Relaxed structures: YCuO2

In YCuO2, one Cu atom in 13 was replaced by P, Mo or Bi. All runs used one cell of 52 atoms, in which the atoms and the lattice relaxed.

P substituting for Cu in YCuO2 (R-3m), 1 in 13, spin-polarized, relaxed in HSE06:
{"group": "R-3", "cell": {"a": 12.716, "c": 17.118}, "sites": [["Cu", "18f", 0.0311, 0.4396, 0.6672], ["Cu", "18f", 0.0513, 0.8712, 0.3341], ["O", "6c", 0, 0, 0.1091], ["O", "18f", 0.0269, 0.4361, 0.774], ["O", "18f", 0.0278, 0.4375, 0.5604], ["O", "18f", 0.0513, 0.8717, 0.4402], ["O", "18f", 0.0515, 0.8712, 0.2279], ["P", "3a", 0, 0, 0], ["Y", "3b", 0, 0, 0.5], ["Y", "18f", 0.0254, 0.4359, 0.1669], ["Y", "18f", 0.0516, 0.8706, 0.8305]]}

P substituting for Cu in YCuO2 (R-3m), 1 in 13, spin-polarized, relaxed in PBEsol:
{"group": "R-3", "cell": {"a": 12.66, "c": 16.944}, "sites": [["Cu", "18f", 0.0368, 0.4438, 0.6675], ["Cu", "18f", 0.0511, 0.8708, 0.3346], ["O", "6c", 0, 0, 0.111], ["O", "18f", 0.0281, 0.4368, 0.7742], ["O", "18f", 0.0293, 0.4388, 0.5607], ["O", "18f", 0.0515, 0.8717, 0.4406], ["O", "18f", 0.0517, 0.8705, 0.2286], ["P", "3a", 0, 0, 0], ["Y", "3b", 0, 0, 0.5], ["Y", "18f", 0.0252, 0.4355, 0.167], ["Y", "18f", 0.0516, 0.8707, 0.8291]]}

P substituting for Cu in YCuO2 (R-3m), 1 in 13, spin-polarized, relaxed in r2SCAN:
{"group": "R-3", "cell": {"a": 12.734, "c": 17.051}, "sites": [["Cu", "18f", 0.0322, 0.5918, 0.1674], ["Cu", "18f", 0.0513, 0.1804, 0.8344], ["O", "6c", 0, 0, 0.3895], ["O", "18f", 0.0274, 0.5911, 0.2739], ["O", "18f", 0.0285, 0.5904, 0.0608], ["O", "18f", 0.0514, 0.1797, 0.9403], ["O", "18f", 0.0516, 0.181, 0.7285], ["P", "3b", 0, 0, 0.5], ["Y", "3a", 0, 0, 0], ["Y", "18f", 0.0253, 0.5896, 0.667], ["Y", "18f", 0.0516, 0.1808, 0.3297]]}

P substituting for Cu in YCuO2 (R-3m), 1 in 13, spin-polarized, relaxed in r2SCAN+rVV10:
{"group": "R-3", "cell": {"a": 12.687, "c": 17.026}, "sites": [["Cu", "18f", 0.0326, 0.4406, 0.6674], ["Cu", "18f", 0.0514, 0.8708, 0.3344], ["O", "6c", 0, 0, 0.1105], ["O", "18f", 0.0276, 0.4364, 0.7739], ["O", "18f", 0.0288, 0.4384, 0.5609], ["O", "18f", 0.0515, 0.8717, 0.4402], ["O", "18f", 0.0517, 0.8706, 0.2286], ["P", "3a", 0, 0, 0], ["Y", "3b", 0, 0, 0.5], ["Y", "18f", 0.0253, 0.4357, 0.1671], ["Y", "18f", 0.0516, 0.8707, 0.8295]]}

Mo substituting for Cu in YCuO2 (R-3m), 1 in 13, spin-polarized, relaxed in HSE06:
{"group": "R-3", "cell": {"a": 12.699, "c": 17.22}, "sites": [["Cu", "18f", 0.0387, 0.594, 0.168], ["Cu", "18f", 0.0521, 0.1825, 0.8357], ["Mo", "3b", 0, 0, 0.5], ["O", "6c", 0, 0, 0.3804], ["O", "18f", 0.0292, 0.592, 0.2744], ["O", "18f", 0.031, 0.5911, 0.0614], ["O", "18f", 0.0516, 0.18, 0.941], ["O", "18f", 0.0525, 0.1838, 0.7305], ["Y", "3a", 0, 0, 0], ["Y", "18f", 0.0249, 0.5896, 0.667], ["Y", "18f", 0.0516, 0.1805, 0.3269]]}

Mo substituting for Cu in YCuO2 (R-3m), 1 in 13, spin-polarized, relaxed in PBEsol:
{"group": "R-3", "cell": {"a": 12.642, "c": 17.021}, "sites": [["Cu", "18f", 0.0487, 0.4522, 0.6683], ["Cu", "18f", 0.0522, 0.8694, 0.3361], ["Mo", "3a", 0, 0, 0], ["O", "6c", 0, 0, 0.1201], ["O", "18f", 0.0302, 0.4374, 0.7746], ["O", "18f", 0.0324, 0.4414, 0.5618], ["O", "18f", 0.0523, 0.8719, 0.4414], ["O", "18f", 0.0527, 0.8681, 0.2309], ["Y", "3b", 0, 0, 0.5], ["Y", "18f", 0.0246, 0.4348, 0.1677], ["Y", "18f", 0.0516, 0.8712, 0.8259]]}

Mo substituting for Cu in YCuO2 (R-3m), 1 in 13, spin-polarized, relaxed in r2SCAN:
{"group": "R-3", "cell": {"a": 12.716, "c": 17.15}, "sites": [["Cu", "18f", 0.0421, 0.595, 0.1683], ["Cu", "18f", 0.0525, 0.1832, 0.836], ["Mo", "3b", 0, 0, 0.5], ["O", "6c", 0, 0, 0.3793], ["O", "18f", 0.0299, 0.5928, 0.2745], ["O", "18f", 0.0321, 0.591, 0.0619], ["O", "18f", 0.0522, 0.1803, 0.9411], ["O", "18f", 0.0528, 0.1848, 0.7311], ["Y", "3a", 0, 0, 0], ["Y", "18f", 0.0248, 0.5897, 0.6677], ["Y", "18f", 0.0517, 0.1804, 0.3257]]}

Mo substituting for Cu in YCuO2 (R-3m), 1 in 13, spin-polarized, relaxed in r2SCAN+rVV10:
{"group": "R-3", "cell": {"a": 12.668, "c": 17.121}, "sites": [["Cu", "18f", 0.0426, 0.4474, 0.6684], ["Cu", "18f", 0.0527, 0.8692, 0.3361], ["Mo", "3a", 0, 0, 0], ["O", "6c", 0, 0, 0.1207], ["O", "18f", 0.03, 0.4369, 0.7745], ["O", "18f", 0.0324, 0.4415, 0.5621], ["O", "18f", 0.0525, 0.8721, 0.4411], ["O", "18f", 0.0529, 0.8678, 0.2312], ["Y", "3b", 0, 0, 0.5], ["Y", "18f", 0.0248, 0.435, 0.1681], ["Y", "18f", 0.0517, 0.8712, 0.8253]]}

Bi substituting for Cu in YCuO2 (R-3m), 1 in 13, spin-polarized, relaxed in HSE06:
{"group": "R-3", "cell": {"a": 12.686, "c": 17.349}, "sites": [["Bi", "3b", 0, 0, 0.5], ["Cu", "18f", 0.0432, 0.5959, 0.169], ["Cu", "18f", 0.0529, 0.1852, 0.8375], ["O", "6c", 0, 0, 0.3699], ["O", "18f", 0.032, 0.5939, 0.2755], ["O", "18f", 0.0352, 0.592, 0.0622], ["O", "18f", 0.0518, 0.1803, 0.9419], ["O", "18f", 0.0537, 0.1875, 0.7334], ["Y", "3a", 0, 0, 0], ["Y", "18f", 0.0244, 0.5895, 0.6674], ["Y", "18f", 0.052, 0.1816, 0.3213]]}

Bi substituting for Cu in YCuO2 (R-3m), 1 in 13, spin-polarized, relaxed in PBEsol:
{"group": "R-3", "cell": {"a": 12.616, "c": 17.171}, "sites": [["Bi", "3b", 0, 0, 0.5], ["Cu", "18f", 0.0525, 0.5986, 0.1696], ["Cu", "18f", 0.0538, 0.1868, 0.8382], ["O", "6c", 0, 0, 0.3678], ["O", "18f", 0.0338, 0.5957, 0.276], ["O", "18f", 0.038, 0.5919, 0.0628], ["O", "18f", 0.0531, 0.181, 0.9424], ["O", "18f", 0.0544, 0.1896, 0.7342], ["Y", "3a", 0, 0, 0], ["Y", "18f", 0.0238, 0.5895, 0.669], ["Y", "18f", 0.0522, 0.1817, 0.3185]]}

Bi substituting for Cu in YCuO2 (R-3m), 1 in 13, spin-polarized, relaxed in r2SCAN:
{"group": "R-3", "cell": {"a": 12.695, "c": 17.282}, "sites": [["Bi", "3a", 0, 0, 0], ["Cu", "18f", 0.0471, 0.4499, 0.6693], ["Cu", "18f", 0.0537, 0.8672, 0.3379], ["O", "6c", 0, 0, 0.1316], ["O", "18f", 0.0331, 0.4379, 0.7757], ["O", "18f", 0.0369, 0.445, 0.5628], ["O", "18f", 0.0527, 0.872, 0.442], ["O", "18f", 0.0543, 0.8651, 0.2341], ["Y", "3b", 0, 0, 0.5], ["Y", "18f", 0.0241, 0.4346, 0.1686], ["Y", "18f", 0.0522, 0.8706, 0.8194]]}

Bi substituting for Cu in YCuO2 (R-3m), 1 in 13, spin-polarized, relaxed in r2SCAN+rVV10:
{"group": "R-3", "cell": {"a": 12.645, "c": 17.251}, "sites": [["Bi", "3b", 0, 0, 0.5], ["Cu", "18f", 0.0475, 0.5975, 0.1695], ["Cu", "18f", 0.054, 0.187, 0.838], ["O", "6c", 0, 0, 0.3683], ["O", "18f", 0.0334, 0.5957, 0.2758], ["O", "18f", 0.0375, 0.5919, 0.063], ["O", "18f", 0.053, 0.1808, 0.9419], ["O", "18f", 0.0545, 0.1895, 0.7342], ["Y", "3a", 0, 0, 0], ["Y", "18f", 0.024, 0.5895, 0.669], ["Y", "18f", 0.0522, 0.1817, 0.3188]]}
